Orthorhombic Hg2Al from first principles

This crystal was built from Ag2Al (Cmmm) by replacing Ag by Hg.

Structure relaxed by r2SCAN in our DFT code. Relaxed separately: the hybrid HSE06 (our DFT code), PBEsol (our DFT code) and the machine-learned potential PET-MAD-S 1.6.

Computing times, on virtual CPUs of a shared AMD EPYC server
Method | k-points | One run
r2SCAN (our DFT code) | 9×9×10 | 86 s on 1 CPU
r2SCAN (VASP) | 9×9×10 | not given
PBEsol (our DFT code) | 9×9×10 | 48 s on 1 CPU
r2SCAN+D3(BJ)-ATM (our DFT code) | 9×9×10 | 67 s on 1 CPU
SCAN+rVV10 (VASP) | 9×9×10 | not given
HSE06 (our DFT code) | 7×7×8 | 54 s on 8 CPUs
PET-MAD-S 1.6 | n/a | under 1 s on 1 CPU
One run is the wall time to compute the 6-atom cell from scratch, at fixed geometry with those k-points, plus any analysis of its bands, orbitals and charges, which differs between methods.

A machine-learned potential finds that this structure, once disturbed, distorts and gains at least 79 meV per atom. HSE06 tends to make a metal's bands too wide and its moments too large, so a GGA is often nearer to measurement. The density of states is a broadened average over interpolated bands, and can be 20% or more from the value at the Fermi level itself.

The crystal is orthorhombic, Cmmm (No. 65), with a = 5.317 Å, b = 12.567 Å, c = 4.019 Å. Its sites are Al 4j (0, 0.1601, 1/2); Hg 2a (0, 0, 0), 2c (0, 1/2, 1/2), 4i (0, 0.3194, 0).

At 0 K, r2SCAN finds it unstable, with imaginary vibration at the zone centre (down to 96i cm⁻¹). In r2SCAN it is unstable against its elements.

Formation energy (eV/atom): r2SCAN gives 0.228, HSE06 gives 0.170, PBEsol gives 0.102, PET-MAD-S 1.6 gives 0.238
Volume per atom (Å³): r2SCAN gives 22.38, HSE06 gives 22.41, PBEsol gives 21.10, PET-MAD-S 1.6 gives 22.24
Density of states at E_F (states/eV per atom): r2SCAN gives 0.39, HSE06 gives 0.36, PBEsol gives 0.36
Highest phonon at Γ (cm⁻¹): r2SCAN gives 164, PBEsol gives 168, PET-MAD-S 1.6 gives 200

It has no band gap in r2SCAN. It has none in HSE06 either. VdW-DF2 in the program VASP has no result, as it relaxes the crystal to another structure. Local-orbital WC in the program SIESTA has no result, as it relaxes the crystal to another structure.